Relaxed structures: GeSi11

Biaxial strain was applied to GeSi11 in the (001) plane. Positive strain is tensile. Indices refer to the conventional cell of the ordered crystal (Cm). On the hexagonal axes of the simpler crystal in which Si and Ge aren't told apart, (001) is of the type {10-11}. The atoms and the rest of the lattice relaxed, so that the only stress is the imposed one.

GeSi11 (Cm), relaxed in LDA (CP2K):
{"group": "Cm", "cell": {"a": 14.203, "b": 3.808, "c": 9.107, "beta": 106.1}, "sites": [["Ge", "2a", 0.4231, 0.5, 0.4097], ["Si", "2a", 0.0351, 0.5, 0.1312], ["Si", "2a", 0.078, 0, 0.5923], ["Si", "2a", 0.0905, 0.5, 0.7438], ["Si", "2a", 0.1323, 0, 0.2012], ["Si", "2a", 0.2009, 0, 0.4658], ["Si", "2a", 0.2432, 0.5, 0.9239], ["Si", "2a", 0.2565, 0, 0.076], ["Si", "2a", 0.2973, 0.5, 0.5361], ["Si", "2a", 0.3679, 0.5, 0.7996], ["Si", "2a", 0.4098, 0, 0.2531], ["Si", "2a", 0.4655, 0, 0.8672]]}

GeSi11 (Cm), -0.8% biaxial strain in the (001) plane, relaxed in r2SCAN (VASP):
{"group": "Cm", "cell": {"a": 14.228, "b": 3.814, "c": 9.238, "beta": 106.0}, "sites": [["Ge", "2a", 0.4231, 0.5, 0.4098], ["Si", "2a", 0.0348, 0.5, 0.1305], ["Si", "2a", 0.0782, 0, 0.5925], ["Si", "2a", 0.0905, 0.5, 0.7439], ["Si", "2a", 0.1326, 0, 0.2019], ["Si", "2a", 0.2006, 0, 0.4652], ["Si", "2a", 0.2432, 0.5, 0.9239], ["Si", "2a", 0.2564, 0, 0.076], ["Si", "2a", 0.2974, 0.5, 0.5369], ["Si", "2a", 0.3676, 0.5, 0.799], ["Si", "2a", 0.4097, 0, 0.2527], ["Si", "2a", 0.4658, 0, 0.8678]]}

GeSi11 (Cm), -0.8% biaxial strain in the (001) plane, relaxed in PBEsol (GPAW):
{"group": "Cm", "cell": {"a": 14.224, "b": 3.817, "c": 9.244, "beta": 105.97}, "sites": [["Ge", "2a", 0.4231, 0.5, 0.4097], ["Si", "2a", 0.035, 0.5, 0.1302], ["Si", "2a", 0.0784, 0, 0.5929], ["Si", "2a", 0.0906, 0.5, 0.7439], ["Si", "2a", 0.1326, 0, 0.2019], ["Si", "2a", 0.2005, 0, 0.4651], ["Si", "2a", 0.2431, 0.5, 0.9241], ["Si", "2a", 0.2564, 0, 0.0758], ["Si", "2a", 0.2972, 0.5, 0.5373], ["Si", "2a", 0.3676, 0.5, 0.7992], ["Si", "2a", 0.4097, 0, 0.2522], ["Si", "2a", 0.4658, 0, 0.8678]]}

GeSi11 (Cm), -0.8% biaxial strain in the (001) plane, relaxed in LDA (CP2K):
{"group": "Cm", "cell": {"a": 14.09, "b": 3.778, "c": 9.151, "beta": 106.02}, "sites": [["Ge", "2a", 0.4231, 0.5, 0.4097], ["Si", "2a", 0.0348, 0.5, 0.1306], ["Si", "2a", 0.078, 0, 0.5923], ["Si", "2a", 0.0905, 0.5, 0.7438], ["Si", "2a", 0.1326, 0, 0.2018], ["Si", "2a", 0.2006, 0, 0.4652], ["Si", "2a", 0.2432, 0.5, 0.9239], ["Si", "2a", 0.2565, 0, 0.076], ["Si", "2a", 0.2976, 0.5, 0.5367], ["Si", "2a", 0.3676, 0.5, 0.799], ["Si", "2a", 0.4098, 0, 0.2532], ["Si", "2a", 0.4658, 0, 0.8679]]}

GeSi11 (Cm), -1.6% biaxial strain in the (001) plane, relaxed in r2SCAN (VASP):
{"group": "Cm", "cell": {"a": 14.113, "b": 3.783, "c": 9.281, "beta": 105.93}, "sites": [["Ge", "2a", 0.4232, 0.5, 0.4098], ["Si", "2a", 0.0346, 0.5, 0.1299], ["Si", "2a", 0.0782, 0, 0.5925], ["Si", "2a", 0.0905, 0.5, 0.7438], ["Si", "2a", 0.1328, 0, 0.2025], ["Si", "2a", 0.2003, 0, 0.4646], ["Si", "2a", 0.2431, 0.5, 0.9239], ["Si", "2a", 0.2564, 0, 0.0759], ["Si", "2a", 0.2978, 0.5, 0.5375], ["Si", "2a", 0.3673, 0.5, 0.7985], ["Si", "2a", 0.4097, 0, 0.2527], ["Si", "2a", 0.4661, 0, 0.8684]]}

GeSi11 (Cm), -1.6% biaxial strain in the (001) plane, relaxed in PBEsol (GPAW):
{"group": "Cm", "cell": {"a": 14.109, "b": 3.787, "c": 9.291, "beta": 105.9}, "sites": [["Ge", "2a", 0.4231, 0.5, 0.4097], ["Si", "2a", 0.0347, 0.5, 0.1296], ["Si", "2a", 0.0784, 0, 0.5929], ["Si", "2a", 0.0906, 0.5, 0.7438], ["Si", "2a", 0.1329, 0, 0.2026], ["Si", "2a", 0.2002, 0, 0.4644], ["Si", "2a", 0.2431, 0.5, 0.9241], ["Si", "2a", 0.2563, 0, 0.0758], ["Si", "2a", 0.2975, 0.5, 0.5379], ["Si", "2a", 0.3673, 0.5, 0.7986], ["Si", "2a", 0.4097, 0, 0.2522], ["Si", "2a", 0.4661, 0, 0.8684]]}

GeSi11 (Cm), -1.6% biaxial strain in the (001) plane, relaxed in LDA (CP2K):
{"group": "Cm", "cell": {"a": 13.976, "b": 3.747, "c": 9.196, "beta": 105.96}, "sites": [["Ge", "2a", 0.4231, 0.5, 0.4097], ["Si", "2a", 0.0345, 0.5, 0.13], ["Si", "2a", 0.078, 0, 0.5923], ["Si", "2a", 0.0905, 0.5, 0.7437], ["Si", "2a", 0.1329, 0, 0.2025], ["Si", "2a", 0.2003, 0, 0.4645], ["Si", "2a", 0.2432, 0.5, 0.9239], ["Si", "2a", 0.2564, 0, 0.0759], ["Si", "2a", 0.2979, 0.5, 0.5374], ["Si", "2a", 0.3673, 0.5, 0.7984], ["Si", "2a", 0.4097, 0, 0.2532], ["Si", "2a", 0.4662, 0, 0.8685]]}

GeSi11 (Cm), -2.4% biaxial strain in the (001) plane, relaxed in r2SCAN (VASP):
{"group": "Cm", "cell": {"a": 13.998, "b": 3.753, "c": 9.324, "beta": 105.86}, "sites": [["Ge", "2a", 0.4231, 0.5, 0.4097], ["Si", "2a", 0.0343, 0.5, 0.1293], ["Si", "2a", 0.0782, 0, 0.5925], ["Si", "2a", 0.0905, 0.5, 0.7437], ["Si", "2a", 0.1332, 0, 0.2031], ["Si", "2a", 0.2, 0, 0.464], ["Si", "2a", 0.2431, 0.5, 0.9239], ["Si", "2a", 0.2564, 0, 0.0759], ["Si", "2a", 0.298, 0.5, 0.5381], ["Si", "2a", 0.367, 0.5, 0.7979], ["Si", "2a", 0.4097, 0, 0.2527], ["Si", "2a", 0.4664, 0, 0.8691]]}

GeSi11 (Cm), -2.4% biaxial strain in the (001) plane, relaxed in PBEsol (GPAW):
{"group": "Cm", "cell": {"a": 13.994, "b": 3.756, "c": 9.34, "beta": 105.84}, "sites": [["Ge", "2a", 0.4231, 0.5, 0.4097], ["Si", "2a", 0.0344, 0.5, 0.1289], ["Si", "2a", 0.0784, 0, 0.5928], ["Si", "2a", 0.0906, 0.5, 0.7437], ["Si", "2a", 0.1333, 0, 0.2033], ["Si", "2a", 0.1999, 0, 0.4638], ["Si", "2a", 0.2431, 0.5, 0.9241], ["Si", "2a", 0.2563, 0, 0.0757], ["Si", "2a", 0.2979, 0.5, 0.5386], ["Si", "2a", 0.3669, 0.5, 0.798], ["Si", "2a", 0.4097, 0, 0.2522], ["Si", "2a", 0.4665, 0, 0.8691]]}

GeSi11 (Cm), -2.4% biaxial strain in the (001) plane, relaxed in LDA (CP2K):
{"group": "Cm", "cell": {"a": 13.863, "b": 3.717, "c": 9.241, "beta": 105.89}, "sites": [["Ge", "2a", 0.4231, 0.5, 0.4096], ["Si", "2a", 0.0342, 0.5, 0.1294], ["Si", "2a", 0.078, 0, 0.5923], ["Si", "2a", 0.0905, 0.5, 0.7436], ["Si", "2a", 0.1333, 0, 0.2032], ["Si", "2a", 0.2, 0, 0.4639], ["Si", "2a", 0.2432, 0.5, 0.9239], ["Si", "2a", 0.2564, 0, 0.0759], ["Si", "2a", 0.2983, 0.5, 0.538], ["Si", "2a", 0.3669, 0.5, 0.7977], ["Si", "2a", 0.4097, 0, 0.2533], ["Si", "2a", 0.4665, 0, 0.8692]]}

GeSi11 (Cm), -2.4% biaxial strain in the (001) plane, other dimensions held, relaxed in r2SCAN (VASP):
{"group": "Cm", "cell": {"a": 13.998, "b": 3.753, "c": 9.18, "beta": 105.71}, "sites": [["Ge", "2a", 0.4232, 0.5, 0.4099], ["Si", "2a", 0.0346, 0.5, 0.1299], ["Si", "2a", 0.078, 0, 0.5924], ["Si", "2a", 0.0906, 0.5, 0.7439], ["Si", "2a", 0.1328, 0, 0.2025], ["Si", "2a", 0.2004, 0, 0.4645], ["Si", "2a", 0.243, 0.5, 0.9238], ["Si", "2a", 0.2565, 0, 0.076], ["Si", "2a", 0.2977, 0.5, 0.5375], ["Si", "2a", 0.3674, 0.5, 0.7985], ["Si", "2a", 0.4096, 0, 0.2527], ["Si", "2a", 0.4661, 0, 0.8684]]}

GeSi11 (Cm), -2.4% biaxial strain in the (001) plane, other dimensions held, relaxed in PBEsol (GPAW):
{"group": "Cm", "cell": {"a": 13.994, "b": 3.756, "c": 9.18, "beta": 105.69}, "sites": [["Ge", "2a", 0.4232, 0.5, 0.4099], ["Si", "2a", 0.0348, 0.5, 0.1295], ["Si", "2a", 0.0783, 0, 0.5927], ["Si", "2a", 0.0907, 0.5, 0.7439], ["Si", "2a", 0.1328, 0, 0.2026], ["Si", "2a", 0.2003, 0, 0.4644], ["Si", "2a", 0.243, 0.5, 0.924], ["Si", "2a", 0.2564, 0, 0.0759], ["Si", "2a", 0.2974, 0.5, 0.538], ["Si", "2a", 0.3673, 0.5, 0.7986], ["Si", "2a", 0.4096, 0, 0.2521], ["Si", "2a", 0.466, 0, 0.8683]]}

GeSi11 (Cm), -2.4% biaxial strain in the (001) plane, other dimensions held, relaxed in LDA (CP2K):
{"group": "Cm", "cell": {"a": 13.863, "b": 3.717, "c": 9.091, "beta": 105.73}, "sites": [["Ge", "2a", 0.4232, 0.5, 0.4098], ["Si", "2a", 0.0346, 0.5, 0.13], ["Si", "2a", 0.0779, 0, 0.5921], ["Si", "2a", 0.0906, 0.5, 0.7438], ["Si", "2a", 0.1328, 0, 0.2025], ["Si", "2a", 0.2004, 0, 0.4645], ["Si", "2a", 0.2431, 0.5, 0.9238], ["Si", "2a", 0.2566, 0, 0.076], ["Si", "2a", 0.2978, 0.5, 0.5374], ["Si", "2a", 0.3673, 0.5, 0.7984], ["Si", "2a", 0.4097, 0, 0.2532], ["Si", "2a", 0.4661, 0, 0.8685]]}
